Relaxed structures: GaAl2As2Sb

Films of GaAl2As2Sb with (010) faces were cut to different thicknesses. Each has the bulk's composition, and bare surfaces. Indices refer to the conventional cell of the ordered crystal (Imm2). The in-plane lattice was held at the bulk's, and all atoms relaxed.

GaAl2As2Sb (Imm2), relaxed in HSE06 (our DFT code):
{"group": "Imm2", "cell": {"a": 4.131, "b": 12.389, "c": 5.831}, "sites": [["Al", "4d", 0, 0.3243, 0.0121], ["As", "4d", 0, 0.1685, 0.7491], ["Ga", "2a", 0, 0, 0.9767], ["Sb", "2b", 0, 0.5, 0.7509]]}

GaAl2As2Sb (Imm2), relaxed in r2SCAN+D3(BJ)-ATM (our DFT code):
{"group": "Imm2", "cell": {"a": 4.113, "b": 12.333, "c": 5.804}, "sites": [["Al", "4d", 0, 0.3241, 0.9875], ["As", "4d", 0, 0.1684, 0.2508], ["Ga", "2a", 0, 0, 0.0238], ["Sb", "2b", 0, 0.5, 0.2496]]}

The (010) surface of GaAl2As2Sb (Imm2), 6.2 Å film, relaxed in HSE06 (our DFT code):
6
Lattice="5.8345 0 0 0 4.1326 0 0 0 17.3465" pbc="T T F"
As 1.486 2.066 6.384
Al 0.291 0 6.919
Sb 4.148 0 8.673
Ga 2.51 2.066 8.673
Al 0.291 0 10.428
As 1.486 2.066 10.962

The (010) surface of GaAl2As2Sb (Imm2), 6.2 Å film, relaxed in PBEsol (VASP):
6
Lattice="5.8177 0 0 0 4.1268 0 0 0 17.3465" pbc="T T F"
As 1.505 2.063 6.371
Al 0.312 0 6.962
Sb 4.113 0 8.673
Ga 2.435 2.063 8.673
Al 0.312 0 10.385
As 1.505 2.063 10.976

The (010) surface of GaAl2As2Sb (Imm2), 6.2 Å film, relaxed in r2SCAN (our DFT code):
6
Lattice="5.826 0 0 0 4.1271 0 0 0 17.3465" pbc="T T F"
As 1.484 2.064 6.388
Al 0.289 0 6.907
Sb 4.144 0 8.673
Ga 2.505 2.064 8.673
Al 0.289 0 10.439
As 1.484 2.064 10.958

The (010) surface of GaAl2As2Sb (Imm2), 6.2 Å film, relaxed in r2SCAN+D3(BJ)-ATM (our DFT code):
6
Lattice="5.8031 0 0 0 4.1132 0 0 0 17.3465" pbc="T T F"
As 1.483 2.057 6.386
Al 0.286 0 6.906
Sb 4.126 0 8.673
Ga 2.492 2.057 8.673
Al 0.286 0 10.441
As 1.483 2.057 10.96

The (010) surface of GaAl2As2Sb (Imm2), 12.4 Å film, relaxed in HSE06 (our DFT code):
12
Lattice="5.8345 0 0 0 4.1326 0 0 0 23.5251" pbc="T T F"
As 1.55 2.066 6.351
Al 0.396 0 6.969
Ga 2.658 2.066 8.571
Sb 4.261 0 8.703
As 1.366 2.066 10.715
Al 5.814 0 10.88
Al 2.897 2.066 12.646
As 4.284 0 12.811
Sb 1.344 2.066 14.822
Ga 5.575 0 14.954
Al 3.313 2.066 16.556
As 4.467 0 17.174

The (010) surface of GaAl2As2Sb (Imm2), 12.4 Å film, relaxed in PBEsol (VASP):
12
Lattice="5.8177 0 0 0 4.1268 0 0 0 23.5251" pbc="T T F"
As 1.564 2.063 6.338
Al 0.409 0 6.99
Ga 2.638 2.063 8.565
Sb 4.237 0 8.715
As 1.358 2.063 10.702
Al 5.793 0 10.891
Al 2.884 2.063 12.634
As 4.267 0 12.824
Sb 1.328 2.063 14.81
Ga 5.547 0 14.96
Al 3.318 2.063 16.535
As 4.473 0 17.187

The (010) surface of GaAl2As2Sb (Imm2), 12.4 Å film, relaxed in r2SCAN (our DFT code):
12
Lattice="5.826 0 0 0 4.1271 0 0 0 23.5251" pbc="T T F"
As 1.552 2.064 6.357
Al 0.395 0 6.956
Ga 2.652 2.064 8.576
Sb 4.254 0 8.696
As 1.364 2.064 10.717
Al 5.804 0 10.878
Al 2.891 2.064 12.647
As 4.277 0 12.808
Sb 1.341 2.064 14.829
Ga 5.565 0 14.949
Al 3.308 2.064 16.569
As 4.465 0 17.168

The (010) surface of GaAl2As2Sb (Imm2), 12.4 Å film, relaxed in r2SCAN+D3(BJ)-ATM (our DFT code):
12
Lattice="5.8031 0 0 0 4.1132 0 0 0 23.5251" pbc="T T F"
As 1.549 2.057 6.365
Al 0.393 0 6.967
Ga 2.639 2.057 8.584
Sb 4.238 0 8.709
As 1.357 2.057 10.719
Al 5.782 0 10.884
Al 2.881 2.057 12.641
As 4.259 0 12.807
Sb 1.336 2.057 14.816
Ga 5.54 0 14.941
Al 3.295 2.057 16.558
As 4.451 0 17.161

The (010) surface of GaAl2As2Sb (Imm2), 18.5 Å film, relaxed in HSE06 (our DFT code):
18
Lattice="5.8345 0 0 0 4.1326 0 0 0 29.7038" pbc="T T F"
As 1.585 2.066 6.351
Al 0.428 0 6.957
Ga 2.688 2.066 8.576
Sb 4.291 0 8.686
As 1.4 2.066 10.722
Al 0.012 0 10.856
Al 2.922 2.066 12.666
As 4.304 0 12.772
Ga 5.638 0 14.852
Sb 1.403 2.066 14.852
As 4.304 0 16.932
Al 2.922 2.066 17.038
Al 0.012 0 18.848
As 1.4 2.066 18.982
Sb 4.291 0 21.018
Ga 2.688 2.066 21.128
Al 0.428 0 22.747
As 1.585 2.066 23.353

The (010) surface of GaAl2As2Sb (Imm2), 18.5 Å film, relaxed in PBEsol (VASP):
18
Lattice="5.8177 0 0 0 4.1268 0 0 0 29.7038" pbc="T T F"
As 1.604 2.063 6.343
Al 0.443 0 6.979
Ga 2.668 2.063 8.576
Sb 4.268 0 8.696
As 1.393 2.063 10.716
Al 0.01 0 10.864
Al 2.911 2.063 12.662
As 4.289 0 12.781
Ga 5.616 0 14.852
Sb 1.39 2.063 14.852
As 4.289 0 16.922
Al 2.911 2.063 17.041
Al 0.01 0 18.84
As 1.393 2.063 18.988
Sb 4.268 0 21.008
Ga 2.668 2.063 21.128
Al 0.443 0 22.725
As 1.604 2.063 23.361

The (010) surface of GaAl2As2Sb (Imm2), 18.5 Å film, relaxed in r2SCAN (our DFT code):
18
Lattice="5.826 0 0 0 4.1271 0 0 0 29.7038" pbc="T T F"
As 1.588 2.064 6.357
Al 0.428 0 6.946
Ga 2.682 2.064 8.58
Sb 4.285 0 8.681
As 1.398 2.064 10.724
Al 0.012 0 10.857
Al 2.918 2.064 12.665
As 4.298 0 12.774
Ga 5.626 0 14.852
Sb 1.396 2.064 14.852
As 4.298 0 16.93
Al 2.918 2.064 17.038
Al 0.012 0 18.847
As 1.398 2.064 18.98
Sb 4.285 0 21.023
Ga 2.682 2.064 21.123
Al 0.428 0 22.758
As 1.588 2.064 23.346

The (010) surface of GaAl2As2Sb (Imm2), 18.5 Å film, relaxed in r2SCAN+D3(BJ)-ATM (our DFT code):
18
Lattice="5.8031 0 0 0 4.1132 0 0 0 29.7038" pbc="T T F"
As 1.586 2.057 6.377
Al 0.426 0 6.968
Ga 2.669 2.057 8.6
Sb 4.269 0 8.705
As 1.391 2.057 10.738
Al 0.012 0 10.873
Al 2.907 2.057 12.673
As 4.28 0 12.782
Ga 5.603 0 14.852
Sb 1.391 2.057 14.852
As 4.28 0 16.922
Al 2.907 2.057 17.031
Al 0.012 0 18.83
As 1.391 2.057 18.966
Sb 4.269 0 20.999
Ga 2.669 2.057 21.103
Al 0.426 0 22.735
As 1.586 2.057 23.327
